Computed properties of GeAsF (P63mc)

This crystal was built from GeAsCl (P63mc; itself made from SnS2 by substitution) by replacing Cl by F.

How was it computed?
The geometry is from r2SCAN+D3(BJ) (VASP, 520 eV cutoff) under symmetry constraints.

Computing times, on virtual CPUs of a shared Intel Xeon server
Method | k-points | One run
r2SCAN+D3(BJ) (VASP) | 12×12×4 | not given
r2SCAN+D3(BJ) (GPAW) | 12×12×4 | 3.6 min on 2 CPUs
One run is the wall time to compute the 6-atom cell from scratch, at fixed geometry with those k-points, plus any analysis of its bands, orbitals and charges, which differs between methods.

The cell's proportions changed by 53% as it relaxed. A machine-learned potential finds that this structure, once disturbed, distorts and gains at least 128 meV per atom.

Where are the atoms?
The crystal is hexagonal (P63mc). Its primitive cell in extended XYZ format, in Å:
6
Lattice="4.1866 0 0 -2.0933 3.6257 0 0 0 8.1634" pbc="T T T"
F 2.093 1.209 6.73
F 0 2.417 2.648
Ge 0 2.417 4.531
Ge 2.093 1.209 0.449
As 0 0 8.127
As 0 0 4.046

Ge has 3 As at 2.47 and 1 F at 1.88 Å.

What does the calculation predict?
Property | r2SCAN+D3(BJ)
Band gap (eV) | 0.05
Formation energy (eV/atom) | −0.686
Volume per atom (Å³) | 20.65